Relaxed structures: MgMnHfSe4

In MgMnHfSe4, one Mn atom in 4 was replaced by Ag, In or Bi. All runs used one cell of 28 atoms, in which the atoms and the lattice relaxed.

MgMnHfSe4 (Imma), spin-polarized, relaxed in r2SCAN:
{"group": "Imma", "cell": {"a": 7.789, "b": 7.834, "c": 11.284}, "sites": [["Hf", "4b", 0, 0, 0.5], ["Mg", "4e", 0, 0.25, 0.1408], ["Mn", "4d", 0.25, 0.25, 0.75], ["Se", "8h", 0, 0.0191, 0.7352], ["Se", "8i", 0.2378, 0.25, 0.5027]]}

Ag substituting for Mn in MgMnHfSe4 (Imma), 1 in 4, spin-polarized, relaxed in r2SCAN:
{"group": "P2/m", "cell": {"a": 7.718, "b": 7.793, "c": 11.488, "beta": 90.3}, "sites": [["Ag", "1c", 0, 0, 0.5], ["Hf", "4o", 0.2504, 0.2491, 0.2522], ["Mg", "2m", 0.2554, 0, 0.8955], ["Mg", "2n", 0.2538, 0.5, 0.6101], ["Mn", "1b", 0, 0.5, 0], ["Mn", "1e", 0.5, 0.5, 0], ["Mn", "1g", 0.5, 0, 0.5], ["Se", "2m", 0.0173, 0, 0.2353], ["Se", "2m", 0.4926, 0, 0.254], ["Se", "2n", 0.0099, 0.5, 0.2465], ["Se", "2n", 0.4913, 0.5, 0.2418], ["Se", "4o", 0.2557, 0.2735, 0.0166], ["Se", "4o", 0.2582, 0.2351, 0.4811]]}

Ag substituting for Mn in MgMnHfSe4 (Imma), 1 in 4, spin-polarized, relaxed in PBEsol:
{"group": "P2/m", "cell": {"a": 7.625, "b": 7.692, "c": 11.407, "beta": 90.45}, "sites": [["Ag", "1c", 0, 0, 0.5], ["Hf", "4o", 0.2523, 0.2494, 0.254], ["Mg", "2m", 0.2599, 0, 0.8981], ["Mg", "2n", 0.252, 0.5, 0.6114], ["Mn", "1b", 0, 0.5, 0], ["Mn", "1e", 0.5, 0.5, 0], ["Mn", "1g", 0.5, 0, 0.5], ["Se", "2m", 0.019, 0, 0.2298], ["Se", "2m", 0.4966, 0, 0.2576], ["Se", "2n", 0.0085, 0.5, 0.2411], ["Se", "2n", 0.4947, 0.5, 0.2377], ["Se", "4o", 0.2586, 0.2331, 0.4812], ["Se", "4o", 0.2595, 0.2803, 0.0162]]}

In substituting for Mn in MgMnHfSe4 (Imma), 1 in 4, spin-polarized, relaxed in r2SCAN:
{"group": "P2/m", "cell": {"a": 7.876, "b": 7.78, "c": 11.333, "beta": 90.56}, "sites": [["Hf", "4o", 0.2558, 0.2518, 0.244], ["In", "1c", 0, 0, 0.5], ["Mg", "2m", 0.2516, 0, 0.8864], ["Mg", "2n", 0.2423, 0.5, 0.6146], ["Mn", "1b", 0, 0.5, 0], ["Mn", "1e", 0.5, 0.5, 0], ["Mn", "1g", 0.5, 0, 0.5], ["Se", "2m", 0.0173, 0, 0.2493], ["Se", "2m", 0.4903, 0, 0.2535], ["Se", "2n", 0.0171, 0.5, 0.246], ["Se", "2n", 0.4924, 0.5, 0.2469], ["Se", "4o", 0.2505, 0.2693, 0.0121], ["Se", "4o", 0.2562, 0.2352, 0.4829]]}

In substituting for Mn in MgMnHfSe4 (Imma), 1 in 4, spin-polarized, relaxed in PBEsol:
{"group": "P2/m", "cell": {"a": 7.796, "b": 7.698, "c": 11.245, "beta": 90.82}, "sites": [["Hf", "4o", 0.2586, 0.252, 0.2428], ["In", "1c", 0, 0, 0.5], ["Mg", "2m", 0.2512, 0, 0.8875], ["Mg", "2n", 0.2395, 0.5, 0.6142], ["Mn", "1b", 0, 0.5, 0], ["Mn", "1e", 0.5, 0.5, 0], ["Mn", "1g", 0.5, 0, 0.5], ["Se", "2m", 0.02, 0, 0.2477], ["Se", "2m", 0.4939, 0, 0.2558], ["Se", "2n", 0.018, 0.5, 0.2432], ["Se", "2n", 0.4967, 0.5, 0.243], ["Se", "4o", 0.2512, 0.2752, 0.0102], ["Se", "4o", 0.261, 0.2339, 0.4815]]}

Bi substituting for Mn in MgMnHfSe4 (Imma), 1 in 4, spin-polarized, relaxed in r2SCAN:
{"group": "P2/m", "cell": {"a": 7.967, "b": 7.801, "c": 11.321, "beta": 90.87}, "sites": [["Bi", "1c", 0, 0, 0.5], ["Hf", "4o", 0.2581, 0.2534, 0.2426], ["Mg", "2m", 0.2554, 0, 0.8865], ["Mg", "2n", 0.2423, 0.5, 0.6205], ["Mn", "1b", 0, 0.5, 0], ["Mn", "1e", 0.5, 0.5, 0], ["Mn", "1g", 0.5, 0, 0.5], ["Se", "2m", 0.0225, 0, 0.2428], ["Se", "2m", 0.4896, 0, 0.2531], ["Se", "2n", 0.0205, 0.5, 0.2464], ["Se", "2n", 0.4935, 0.5, 0.2424], ["Se", "4o", 0.2501, 0.2705, 0.0102], ["Se", "4o", 0.268, 0.2446, 0.4811]]}

Bi substituting for Mn in MgMnHfSe4 (Imma), 1 in 4, spin-polarized, relaxed in PBEsol:
{"group": "P2/m", "cell": {"a": 7.904, "b": 7.712, "c": 11.207, "beta": 91.15}, "sites": [["Bi", "1c", 0, 0, 0.5], ["Hf", "4o", 0.2598, 0.2535, 0.2412], ["Mg", "2m", 0.2561, 0, 0.887], ["Mg", "2n", 0.2391, 0.5, 0.6207], ["Mn", "1b", 0, 0.5, 0], ["Mn", "1e", 0.5, 0.5, 0], ["Mn", "1g", 0.5, 0, 0.5], ["Se", "2m", 0.024, 0, 0.2415], ["Se", "2m", 0.4917, 0, 0.2553], ["Se", "2n", 0.0213, 0.5, 0.2437], ["Se", "2n", 0.4963, 0.5, 0.2395], ["Se", "4o", 0.2503, 0.2763, 0.0079], ["Se", "4o", 0.2718, 0.243, 0.4804]]}
